Trigonal Na2TeO3 from first principles

Na2TeO3 was modelled from K2TeO3 (P-3) by replacing K by Na.

Method
We optimised the atoms and lattice with plane-wave PBEsol in VASP, keeping the symmetry. We then ran the hybrid HSE06@PBE (GPAW) on the result. For comparison we relaxed it with the machine-learned potential MACE-MPA-0 and SCAN (VASP).

Computing times, on virtual CPUs of a shared server
Method | k-points | One run
PBEsol (VASP) | 5×5×4 | not given
SCAN (VASP) | 5×5×4 | not given
HSE06@PBE (GPAW) | 3×3×2 | 87 s on 4 CPUs
MACE-MPA-0 | n/a | under 1 s on 1 CPU
One run is the wall time to compute the 12-atom cell from scratch, at fixed geometry with those k-points, plus any analysis of its bands, orbitals and charges, which differs between methods.

The HSE06@PBE k-mesh misses a band edge, which was reached by a step of 0.10 eV along the PBEsol bands. Spin-orbit coupling is left out of the properties listed below, though the crystal holds Te. In PBEsol, the conduction edge lies off the points of symmetry and was only roughly located, which at times puts the electron mass 10% or more off.

Structure
The crystal is trigonal (P-3). Its primitive cell in extended XYZ format, in Å:
12
Lattice="5.7718 0 0 -2.8859 4.9986 0 0 0 6.2528" pbc="T T T"
O 4.535 1.466 4.62
O 1.888 0.338 4.62
O 2.234 3.194 4.62
O -1.649 3.532 1.633
O 0.651 1.804 1.633
O 0.998 4.661 1.633
Na 0 0 0
Na 0 3.332 3.787
Na 0 0 3.126
Na 2.886 1.666 2.466
Te 2.886 1.666 5.511
Te 0 3.332 0.742

Te has 3 O at 1.88 Å.

Properties
Property | PBEsol | HSE06@PBE | MACE-MPA-0 | SCAN
Band gap (eV) | 3.21 | 4.45 | n/a | 3.55
Formation energy (eV/atom) | −1.510 | n/a | −1.611 | −1.649
Volume per atom (Å³) | 15.03 | n/a | 15.72 | 14.79
Mean static permittivity | 9.0 | n/a | n/a | n/a
Bulk modulus (GPa) | 38 | n/a | 31 | n/a
Harmonic-mean electron mass (m_e) | 1.101 | n/a | n/a | 1.080

In PBEsol the gap is indirect; the valence edge is mainly O p; the conduction edge is mainly O p and Te p.

Stability
At 0 K, PBEsol finds no imaginary vibration at the zone centre.